Computed properties of LaPd5Sn2 (I4/mmm)

LaPd5Sn2 was derived from Pd3Sn (Pm-3m) by replacing 16.7% of the Pd by La in an ordered pattern.

PBEsol: plane-wave DFT (VASP), gave the structure
PET-OMAD-S: machine-learned potential, relaxed for itself
LAK: meta-GGA DFT (VASP), at the PBEsol geometry

Computing times, on virtual CPUs of a shared Intel Xeon server
Method | k-points | One run
PBEsol (VASP) | 9×9×9 | 2.3 min on 2 CPUs
LAK (VASP) | 9×9×9 | 9.8 min on 1 CPU
PET-OMAD-S | n/a | under 1 s on 1 CPU
One run is the wall time to compute the 8-atom cell from scratch, at fixed geometry with those k-points, plus any analysis of its bands, orbitals and charges, which differs between methods.

The cell's proportions changed by 63% as it relaxed. A machine-learned potential finds that this structure, once disturbed, distorts and gains at least 58 meV per atom. The density of states is a broadened average over interpolated bands, and can be 20% or more from the value at the Fermi level itself.

Property | Method and value
Formation energy (eV/atom) | PBEsol gives −0.563, PET-OMAD-S gives −0.560
Volume per atom (Å³) | PBEsol gives 17.96, PET-OMAD-S gives 18.06
Bulk modulus (GPa) | PBEsol gives 131, PET-OMAD-S gives 123
Density of states within 0.4 eV of E_F (states/eV per atom) | PBEsol gives 0.36, LAK gives 0.29
Shear modulus (GPa) | PBEsol gives 32, PET-OMAD-S gives 23
Debye temperature from elasticity (K) | PBEsol gives 225, PET-OMAD-S gives 193

It has no band gap in PBEsol.

At 0 K, PBEsol finds it unstable, with imaginary vibration at the zone centre (down to 49i cm⁻¹).

data_LaPd5Sn2
_symmetry_space_group_name_H-M 'I4/mmm'
_symmetry_Int_Tables_number 139
_cell_length_a 6.916
_cell_length_b 6.916
_cell_length_c 6.007
_cell_angle_alpha 90
_cell_angle_beta 90
_cell_angle_gamma 90
loop_
_atom_site_label
_atom_site_fract_x
_atom_site_fract_y
_atom_site_fract_z
La1 0 0 0.5
Pd1 0 0 0
Pd2 0.25 0.25 0.25
Sn1 0 0.5 0